Relaxed structures: GaAl3P3As

In GaAl3P3As, every As atom was replaced by N or Sb. Each began in the structure of GaAl3P3As, and the atoms and the lattice relaxed within its symmetry.

GaAl3P3As (Pmm2), relaxed in WC (GPAW):
{"group": "Pmm2", "cell": {"a": 3.911, "b": 3.911, "c": 11.039}, "sites": [["Al", "1a", 0, 0, 0.5021], ["Al", "1a", 0, 0, 0.9935], ["Al", "1d", 0.5, 0.5, 0.2568], ["As", "1c", 0.5, 0, 0.1251], ["Ga", "1d", 0.5, 0.5, 0.7476], ["P", "1b", 0, 0.5, 0.3795], ["P", "1b", 0, 0.5, 0.8716], ["P", "1c", 0.5, 0, 0.6238]]}

GaAl3P3As (Pmm2), relaxed in r2SCAN+D4 (our DFT code):
{"group": "Pmm2", "cell": {"a": 3.893, "b": 3.893, "c": 10.999}, "sites": [["Al", "1a", 0, 0, 0.5027], ["Al", "1a", 0, 0, 0.9932], ["Al", "1d", 0.5, 0.5, 0.2563], ["As", "1c", 0.5, 0, 0.1247], ["Ga", "1d", 0.5, 0.5, 0.7477], ["P", "1b", 0, 0.5, 0.3796], ["P", "1b", 0, 0.5, 0.8706], ["P", "1c", 0.5, 0, 0.6251]]}

GaAl3P3As (Pmm2), relaxed in OFR2 (VASP):
{"group": "Pmm2", "cell": {"a": 3.893, "b": 3.893, "c": 11.006}, "sites": [["Al", "1a", 0, 0, 0.5027], ["Al", "1a", 0, 0, 0.9929], ["Al", "1d", 0.5, 0.5, 0.2565], ["As", "1c", 0.5, 0, 0.1247], ["Ga", "1d", 0.5, 0.5, 0.7478], ["P", "1b", 0, 0.5, 0.3797], ["P", "1b", 0, 0.5, 0.8703], ["P", "1c", 0.5, 0, 0.6253]]}

GaAl3P3As (Pmm2), relaxed in optB88-vdW (CP2K):
{"group": "Pmm2", "cell": {"a": 3.935, "b": 3.937, "c": 11.107}, "sites": [["Al", "1a", 0, 0, 0.502], ["Al", "1a", 0, 0, 0.9936], ["Al", "1d", 0.5, 0.5, 0.2571], ["As", "1c", 0.5, 0, 0.1254], ["Ga", "1d", 0.5, 0.5, 0.747], ["P", "1b", 0, 0.5, 0.3798], ["P", "1b", 0, 0.5, 0.872], ["P", "1c", 0.5, 0, 0.6231]]}

GaAl3P3N (Pmm2), relaxed in PBEsol (our DFT code):
{"group": "Pmm2", "cell": {"a": 3.701, "b": 3.704, "c": 10.073}, "sites": [["Al", "1a", 0, 0, 0.5147], ["Al", "1a", 0, 0, 0.956], ["Al", "1d", 0.5, 0.5, 0.7952], ["Ga", "1d", 0.5, 0.5, 0.2339], ["N", "1b", 0, 0.5, 0.8759], ["P", "1b", 0, 0.5, 0.3736], ["P", "1c", 0.5, 0, 0.096], ["P", "1c", 0.5, 0, 0.6548]]}

GaAl3P3N (Pmm2), relaxed in WC (GPAW):
{"group": "Pmm2", "cell": {"a": 3.711, "b": 3.714, "c": 10.109}, "sites": [["Al", "1a", 0, 0, 0.5156], ["Al", "1a", 0, 0, 0.9555], ["Al", "1d", 0.5, 0.5, 0.7946], ["Ga", "1d", 0.5, 0.5, 0.2341], ["N", "1b", 0, 0.5, 0.8753], ["P", "1b", 0, 0.5, 0.3755], ["P", "1c", 0.5, 0, 0.0944], ["P", "1c", 0.5, 0, 0.655]]}

GaAl3P3N (Pmm2), relaxed in OFR2 (VASP):
{"group": "Pmm2", "cell": {"a": 3.69, "b": 3.692, "c": 10.128}, "sites": [["Al", "1a", 0, 0, 0.5138], ["Al", "1a", 0, 0, 0.9584], ["Al", "1d", 0.5, 0.5, 0.7927], ["Ga", "1d", 0.5, 0.5, 0.2349], ["N", "1b", 0, 0.5, 0.8758], ["P", "1b", 0, 0.5, 0.3737], ["P", "1c", 0.5, 0, 0.0975], ["P", "1c", 0.5, 0, 0.6531]]}

GaAl3P3N (Pmm2), relaxed in optB88-vdW (CP2K):
{"group": "Pmm2", "cell": {"a": 3.719, "b": 3.72, "c": 10.257}, "sites": [["Al", "1a", 0, 0, 0.5144], ["Al", "1a", 0, 0, 0.96], ["Al", "1d", 0.5, 0.5, 0.7897], ["Ga", "1d", 0.5, 0.5, 0.2358], ["N", "1b", 0, 0.5, 0.875], ["P", "1b", 0, 0.5, 0.3761], ["P", "1c", 0.5, 0, 0.0968], ["P", "1c", 0.5, 0, 0.6521]]}

GaAl3P3Sb (Pmm2), relaxed in PBEsol (our DFT code):
{"group": "Pmm2", "cell": {"a": 3.981, "b": 3.983, "c": 11.26}, "sites": [["Al", "1a", 0, 0, 0.5079], ["Al", "1a", 0, 0, 0.9774], ["Al", "1d", 0.5, 0.5, 0.2724], ["Ga", "1d", 0.5, 0.5, 0.7421], ["P", "1b", 0, 0.5, 0.3904], ["P", "1b", 0, 0.5, 0.8601], ["P", "1c", 0.5, 0, 0.6248], ["Sb", "1c", 0.5, 0, 0.1249]]}

GaAl3P3Sb (Pmm2), relaxed in WC (GPAW):
{"group": "Pmm2", "cell": {"a": 3.99, "b": 3.992, "c": 11.273}, "sites": [["Al", "1a", 0, 0, 0.5071], ["Al", "1a", 0, 0, 0.9784], ["Al", "1d", 0.5, 0.5, 0.2721], ["Ga", "1d", 0.5, 0.5, 0.7422], ["P", "1b", 0, 0.5, 0.3899], ["P", "1b", 0, 0.5, 0.8616], ["P", "1c", 0.5, 0, 0.6234], ["Sb", "1c", 0.5, 0, 0.1253]]}

GaAl3P3Sb (Pmm2), relaxed in r2SCAN+D4 (our DFT code):
{"group": "Pmm2", "cell": {"a": 3.976, "b": 3.978, "c": 11.252}, "sites": [["Al", "1a", 0, 0, 0.5078], ["Al", "1a", 0, 0, 0.9777], ["Al", "1d", 0.5, 0.5, 0.2722], ["Ga", "1d", 0.5, 0.5, 0.7422], ["P", "1b", 0, 0.5, 0.3902], ["P", "1b", 0, 0.5, 0.8604], ["P", "1c", 0.5, 0, 0.6246], ["Sb", "1c", 0.5, 0, 0.1249]]}

GaAl3P3Sb (Pmm2), relaxed in OFR2 (VASP):
{"group": "Pmm2", "cell": {"a": 3.976, "b": 3.978, "c": 11.259}, "sites": [["Al", "1a", 0, 0, 0.5079], ["Al", "1a", 0, 0, 0.9775], ["Al", "1d", 0.5, 0.5, 0.2723], ["Ga", "1d", 0.5, 0.5, 0.7422], ["P", "1b", 0, 0.5, 0.3904], ["P", "1b", 0, 0.5, 0.8601], ["P", "1c", 0.5, 0, 0.6248], ["Sb", "1c", 0.5, 0, 0.1249]]}

GaAl3P3Sb (Pmm2), relaxed in optB88-vdW (CP2K):
{"group": "Pmm2", "cell": {"a": 4.023, "b": 4.024, "c": 11.359}, "sites": [["Al", "1a", 0, 0, 0.507], ["Al", "1a", 0, 0, 0.9786], ["Al", "1d", 0.5, 0.5, 0.2721], ["Ga", "1d", 0.5, 0.5, 0.7423], ["P", "1b", 0, 0.5, 0.3899], ["P", "1b", 0, 0.5, 0.8621], ["P", "1c", 0.5, 0, 0.6228], ["Sb", "1c", 0.5, 0, 0.1253]]}

GaAl3P3Sb (Pmm2), held on the lattice of GaAl3P3As, relaxed in r2SCAN (our DFT code):
{"group": "Pmm2", "cell": {"a": 3.906, "b": 3.906, "c": 11.035}, "sites": [["Al", "1a", 0, 0, 0.5079], ["Al", "1a", 0, 0, 0.9772], ["Al", "1d", 0.5, 0.5, 0.2727], ["Ga", "1d", 0.5, 0.5, 0.7422], ["P", "1b", 0, 0.5, 0.3904], ["P", "1b", 0, 0.5, 0.8601], ["P", "1c", 0.5, 0, 0.6247], ["Sb", "1c", 0.5, 0, 0.1249]]}

GaAl3P3Sb (Pmm2), held on the lattice of GaAl3P3As, relaxed in PBEsol (our DFT code):
{"group": "Pmm2", "cell": {"a": 3.9, "b": 3.901, "c": 11.016}, "sites": [["Al", "1a", 0, 0, 0.508], ["Al", "1a", 0, 0, 0.9769], ["Al", "1d", 0.5, 0.5, 0.273], ["Ga", "1d", 0.5, 0.5, 0.7421], ["P", "1b", 0, 0.5, 0.3906], ["P", "1b", 0, 0.5, 0.8598], ["P", "1c", 0.5, 0, 0.6249], ["Sb", "1c", 0.5, 0, 0.1249]]}

GaAl3P3Sb (Pmm2), held on the lattice of GaAl3P3As, relaxed in WC (GPAW):
{"group": "Pmm2", "cell": {"a": 3.911, "b": 3.911, "c": 11.039}, "sites": [["Al", "1a", 0, 0, 0.5071], ["Al", "1a", 0, 0, 0.978], ["Al", "1d", 0.5, 0.5, 0.2727], ["Ga", "1d", 0.5, 0.5, 0.7421], ["P", "1b", 0, 0.5, 0.39], ["P", "1b", 0, 0.5, 0.8615], ["P", "1c", 0.5, 0, 0.6232], ["Sb", "1c", 0.5, 0, 0.1253]]}

GaAl3P3Sb (Pmm2), held on the lattice of GaAl3P3As, relaxed in OFR2 (VASP):
{"group": "Pmm2", "cell": {"a": 3.893, "b": 3.893, "c": 11.006}, "sites": [["Al", "1a", 0, 0, 0.5081], ["Al", "1a", 0, 0, 0.9768], ["Al", "1d", 0.5, 0.5, 0.273], ["Ga", "1d", 0.5, 0.5, 0.7421], ["P", "1b", 0, 0.5, 0.3907], ["P", "1b", 0, 0.5, 0.8597], ["P", "1c", 0.5, 0, 0.6249], ["Sb", "1c", 0.5, 0, 0.1248]]}

GaAl3P3Sb (Pmm2), held on the lattice of GaAl3P3As, relaxed in optB88-vdW (CP2K):
{"group": "Pmm2", "cell": {"a": 3.935, "b": 3.937, "c": 11.108}, "sites": [["Al", "1a", 0, 0, 0.5072], ["Al", "1a", 0, 0, 0.9779], ["Al", "1d", 0.5, 0.5, 0.2726], ["Ga", "1d", 0.5, 0.5, 0.7421], ["P", "1b", 0, 0.5, 0.3901], ["P", "1b", 0, 0.5, 0.8617], ["P", "1c", 0.5, 0, 0.623], ["Sb", "1c", 0.5, 0, 0.1253]]}
